Relaxed structures: Sn3GeO8

One point defect at a time was put into Sn3GeO8: O vacancy (site 3 of 3); Sn vacancy (site 1 of 2); H interstitial. The perfect cell has 24 atoms. Its lattice was held, and the atoms relaxed.

A neutral O vacancy (site 3 of 3) in Sn3GeO8 (Cmmm), 24-atom cell, relaxed in PBE (VASP):
{"group": "Imm2", "cell": {"a": 6.725, "b": 12.655, "c": 6.695}, "sites": [["Ge", "2a", 0, 0, 0.0022], ["Ge", "2b", 0, 0.5, 0.9766], ["O", "2a", 0, 0, 0.2968], ["O", "2a", 0, 0, 0.7091], ["O", "2b", 0, 0.5, 0.7114], ["O", "4d", 0, 0.2471, 0.3053], ["O", "4d", 0, 0.2564, 0.6878], ["O", "8e", 0.1849, 0.3856, 0.0193], ["O", "8e", 0.1859, 0.1163, 0.9966], ["Sn", "4d", 0, 0.1228, 0.5058], ["Sn", "4d", 0, 0.2499, 0.9964], ["Sn", "4d", 0, 0.3852, 0.4786]]}

A neutral H interstitial in Sn3GeO8 (Cmmm), 24-atom cell, relaxed in PBE (VASP):
25
Lattice="0 6.695 0 -6.7245 0 0 3.3623 -3.3475 6.3277" pbc="T T T"
Sn -6.676 0.084 0.019
O -3.273 1.324 0.007
O -0.101 2.138 0.007
O -6.645 4.718 0.002
Sn -3.287 -0.011 1.619
Sn -0.168 3.466 1.611
O -1.216 -0.019 1.683
O -5.396 0.226 1.685
O -4.73 3.134 1.662
O -2.206 3.471 1.681
H -4.832 2.144 1.756
O -3.291 1.451 3.148
O -0.068 2.033 3.139
O 0.094 4.808 3.147
O -3.436 -1.382 3.163
Ge 0.023 0.073 3.151
Ge -3.278 3.397 3.267
O -1.262 -0.006 4.614
O 1.283 0.116 4.609
Sn -3.35 0.062 4.7
O 2.144 3.342 4.665
Sn 0.061 3.392 4.7
O -2.038 3.466 4.678
Sn 0.017 0.025 6.248
O -0.062 2.069 6.325
